Orthorhombic VTa2NbO8 from first principles

The starting structure is that of NbO2 (P4_2/mnm), with 1/2 of the Nb replaced by Ta and 1/4 of the Nb replaced by V in one ordered arrangement.

PBEsol: plane-wave DFT (GPAW), gave the structure
SevenNet-0: machine-learned potential, relaxed for itself
LAK: meta-GGA DFT (VASP), at the PBEsol geometry
LDA: plane-wave DFT (VASP), at the PBEsol geometry

Computing times, on virtual CPUs of a shared server
Method | k-points | One run
PBEsol (GPAW) | 7×7×5 | 4.3 min on 8 CPUs
LDA (VASP) | 7×7×5 | not given
LAK (VASP) | 7×7×5 | not given
SevenNet-0 | n/a | under 1 s on 1 CPU
One run is the wall time to compute the 12-atom cell from scratch, at fixed geometry with those k-points, plus any analysis of its bands, orbitals and charges, which differs between methods.

The density of states is a broadened average over interpolated bands, and can be 20% or more from the value at the Fermi level itself. PBEsol often misses the gap of magnetic compounds like this one. The spins were started parallel, and another order may lie lower.

The crystal is orthorhombic (Cmm2). Its primitive cell in POSCAR format:
VTa2NbO8
1.0
0.0466 -4.7826 0
-4.7828 -0.0002 0
0 0 -5.9604
O V Nb Ta
8 1 1 2
Direct
0.2956 0.7044 0.996
0.7972 0.7972 0.2435
0.7044 0.2956 0.996
0.2028 0.2028 0.2435
0.2929 0.7071 0.5019
0.7972 0.7972 0.7564
0.7071 0.2929 0.5019
0.2028 0.2028 0.7564
0 0 0.4998
0.5 0.5 0.2618
0 0 0.0026
0.5 0.5 0.7403

Property | Method and value
Formation energy (eV/atom) | PBEsol gives −2.649
Spin moment per atom (μB) | PBEsol gives 0.27, LAK gives 0.33, LDA gives 0.25
Volume per atom (Å³) | PBEsol gives 11.36, SevenNet-0 gives 12.07
Bulk modulus (GPa) | SevenNet-0 gives 193
Density of states within 0.4 eV of E_F (states/eV per atom) | PBEsol gives 0.41, LAK gives 0.19, LDA gives 0.46

It has no band gap in PBEsol, and the states at the Fermi level are mainly V d, Nb d and Ta d.

At 0 K, SevenNet-0 finds it unstable, with imaginary vibration in a supercell of 48 atoms (down to 53i cm⁻¹).